Relaxed structures: RuO2

Superlattices of RuO2 and NbO2 were built with (100) interfaces. Each has n planes of Ru and then n of Nb, and n was varied. Each stands free: its atoms and lattice relaxed, so the two kinds of layer share one in-plane lattice. The two pure crystals are given unstrained, in the same structure.

NbRuO4 (Cmmm), 1 + 1 superlattice, unstable to distortion according to a learned potential, relaxed in r2SCAN (VASP):
{"group": "Cmmm", "cell": {"a": 6.508, "b": 6.606, "c": 3.126}, "sites": [["Nb", "2a", 0, 0, 0], ["O", "4g", 0.195, 0.5, 0], ["O", "4j", 0, 0.1925, 0.5], ["Ru", "2c", 0, 0.5, 0.5]]}

NbRuO4 (Cmmm), 1 + 1 superlattice, unstable to distortion according to a learned potential, relaxed in PBEsol (Quantum ESPRESSO):
{"group": "Cmmm", "cell": {"a": 6.494, "b": 6.596, "c": 3.094}, "sites": [["Nb", "2a", 0, 0, 0], ["O", "4g", 0.1929, 0.5, 0], ["O", "4j", 0, 0.1956, 0.5], ["Ru", "2c", 0, 0.5, 0.5]]}

NbRuO4 (Cmmm), 1 + 1 superlattice, unstable to distortion according to a learned potential, relaxed in LDA (SIESTA):
{"group": "Cmmm", "cell": {"a": 6.446, "b": 6.546, "c": 3.083}, "sites": [["Nb", "2a", 0, 0, 0], ["O", "4g", 0.192, 0.5, 0], ["O", "4j", 0, 0.1964, 0.5], ["Ru", "2c", 0, 0.5, 0.5]]}

NbRuO4 (Pmn21), 2 + 2 superlattice, relaxed in PBEsol (Quantum ESPRESSO):
{"group": "Pmn2_1", "cell": {"a": 3.074, "b": 9.352, "c": 4.628}, "sites": [["Nb", "2a", 0, 0.8618, 0.9868], ["O", "2a", 0, 0.0292, 0.3029], ["O", "2a", 0, 0.2228, 0.7032], ["O", "2a", 0, 0.5237, 0.3069], ["O", "2a", 0, 0.7183, 0.7031], ["Ru", "2a", 0, 0.3893, 0.997]]}

NbRuO4 (Pmn21), 2 + 2 superlattice, relaxed in LDA (SIESTA):
{"group": "Pmn2_1", "cell": {"a": 3.068, "b": 9.266, "c": 4.581}, "sites": [["Nb", "2a", 0, 0.8625, 0.9885], ["O", "2a", 0, 0.0292, 0.2988], ["O", "2a", 0, 0.2234, 0.7048], ["O", "2a", 0, 0.5239, 0.3091], ["O", "2a", 0, 0.7167, 0.7005], ["Ru", "2a", 0, 0.3886, 0.9983]]}
